Computed properties of Cu4Si2SeS5 (Cm)

This crystal was derived from Cu2SiS3 (Cmc21) by replacing 16.7% of the S by Se in an ordered pattern.

The geometry is from HSE06 (VASP, 500 eV cutoff) under symmetry constraints. Single-point runs followed with MS2 (VASP). Values from r2SCAN (VASP) and the machine-learned potential PET-OMAD-S follow a separate relaxation.

Computing times, on virtual CPUs of a shared Intel Xeon server
Method | k-points | One run
HSE06 (VASP) | 3×3×3 | 11 min on 16 CPUs
r2SCAN (VASP) | 4×4×4 | 3.9 min on 4 CPUs
MS2 (VASP) | 4×4×4 | 11 min on 2 CPUs
SCAN0 (VASP) | 3×3×2 | 4.8 min on 8 CPUs
PET-OMAD-S | n/a | under 1 s on 1 CPU
One run is the wall time to compute the 12-atom cell from scratch, at fixed geometry with those k-points, plus any analysis of its bands, orbitals and charges, which differs between methods. Semilocal runs correct the energies, forces and stresses of HSE06 (VASP) for a coarse k-mesh, and a single run's time leaves them out.

The formation energy's elemental references include the S8 molecule. The HSE06 k-mesh is coarse, which can put its gap about 0.05 eV off.

The crystal is monoclinic, Cm (No. 8), with a = 6.480 Å, b = 11.063 Å, c = 6.140 Å, β = 90.6°. Its sites are Si 2a (0.667, 0, 0.459), 2a (0.323, 0, 0.973); Se 2a (0.657, 0, 0.843); S 2a (0.347, 0, 0.337), 4b (0.319, 0.3397, 0.376), 4b (0.177, 0.1593, 0.875); Cu 4b (0.347, 0.3284, 0.006), 4b (0.160, 0.1611, 0.499). Si has 3 S at 2.09 to 2.24 and 1 Se at 2.31 to 2.36 Å.

Property | HSE06 | r2SCAN | PET-OMAD-S | MS2
Band gap (eV) | 2.40 | 1.43 | n/a | 1.52
Formation energy (eV/atom) | −0.546 | −0.527 | −0.455 | n/a
Volume per atom (Å³) | 18.34 | 17.97 | 17.57 | n/a
Bulk modulus (GPa) | n/a | n/a | 87 | n/a
Harmonic-mean electron mass (m_e) | 0.514 | 0.516 | n/a | n/a
Harmonic-mean hole mass (m_e) | 0.72 | 0.76 | n/a | n/a

In HSE06 the gap is indirect. SCAN0 typically makes a semiconductor's gap 0.7 eV too wide. The hybrid SCAN0 in the program VASP disagrees on the band gap, giving 3.26 eV.

At 0 K, PET-OMAD-S finds no imaginary vibration at the zone centre.